Relaxed structures: WSiC2

Films of WSiC2 with (11-20) faces were cut to different thicknesses. Each has the bulk's composition, and bare surfaces. Indices refer to the conventional cell of the ordered crystal (R3m). The in-plane lattice was held at the bulk's, and all atoms relaxed.

The (11-20) surface of WSiC2 (R3m), 4.6 Å film, relaxed in r2SCAN (VASP):
12
Lattice="5.8696 -0.0053 0 -1.6337 5.1167 0 0 0 16.0888" pbc="T T F"
C 2.712 0.029 6.402
C -0.79 2.568 6.488
W 3.261 1.891 6.774
Si -0.483 4.311 6.785
C 0.022 0.028 8.044
Si 0.053 1.899 8.044
C 1.803 2.659 8.044
W 2.156 4.66 8.044
W 3.261 1.891 9.315
Si -0.483 4.311 9.304
C -0.79 2.568 9.601
C 2.712 0.029 9.687

The (11-20) surface of WSiC2 (R3m), 6.2 Å film, relaxed in r2SCAN (VASP):
16
Lattice="5.8696 -0.0053 0 -1.6337 5.1167 0 0 0 17.6332" pbc="T T F"
C 1.087 5.048 6.379
C 5.039 2.574 6.527
W 3.257 1.788 6.709
Si -0.511 4.334 6.762
C 0.112 0.042 8.041
Si 0.091 1.904 7.976
C 1.893 2.626 7.987
W 2.224 4.69 8.033
C 2.71 0.067 9.646
W 3.041 2.132 9.6
C -0.705 2.6 9.592
Si -0.726 4.463 9.658
Si 0.306 1.776 10.871
W 2.44 4.346 10.924
C 5.856 0.016 11.106
C 1.904 2.49 11.254

The (11-20) surface of WSiC2 (R3m), 7.7 Å film, relaxed in r2SCAN (VASP):
20
Lattice="5.8696 -0.0053 0 -1.6337 5.1167 0 0 0 19.1776" pbc="T T F"
C 1.078 5.067 6.332
C 5.045 2.559 6.558
W 3.245 1.807 6.713
Si -0.509 4.322 6.747
C 0.091 0.041 8.023
Si 0.123 1.916 8.008
C 1.93 2.64 8.019
W 2.219 4.674 7.959
W 3.155 1.931 9.589
C -0.691 2.583 9.589
Si -0.757 4.457 9.589
C 1.077 5.053 9.589
C 0.091 0.041 11.154
Si 0.123 1.916 11.169
C 1.93 2.64 11.159
W 2.219 4.674 11.218
Si -0.509 4.322 12.431
W 3.245 1.807 12.465
C 5.045 2.559 12.619
C 1.078 5.067 12.846

The (11-20) surface of WSiC2 (R3m), 9.3 Å film, relaxed in r2SCAN (VASP):
24
Lattice="5.8696 -0.0053 0 -1.6337 5.1167 0 0 0 20.722" pbc="T T F"
C 1.088 5.063 6.329
C 5.047 2.557 6.538
W 3.244 1.801 6.685
Si -0.487 4.313 6.75
C 0.107 0.029 8.033
Si 0.096 1.898 7.99
C 1.896 2.639 7.963
W 2.228 4.657 7.975
W 3.122 1.978 9.495
C -0.711 2.585 9.578
Si -0.726 4.462 9.601
C 1.132 5.088 9.625
C 0.105 0.027 11.144
Si 0.09 1.903 11.121
C 1.949 2.53 11.097
W 2.306 4.536 11.227
W 3.045 2.099 12.747
C -0.71 2.587 12.689
Si -0.721 4.456 12.732
C 2.713 0.081 12.759
Si 0.33 1.755 13.972
W 2.427 4.359 14.037
C 5.864 -0.001 14.184
C 1.905 2.505 14.393
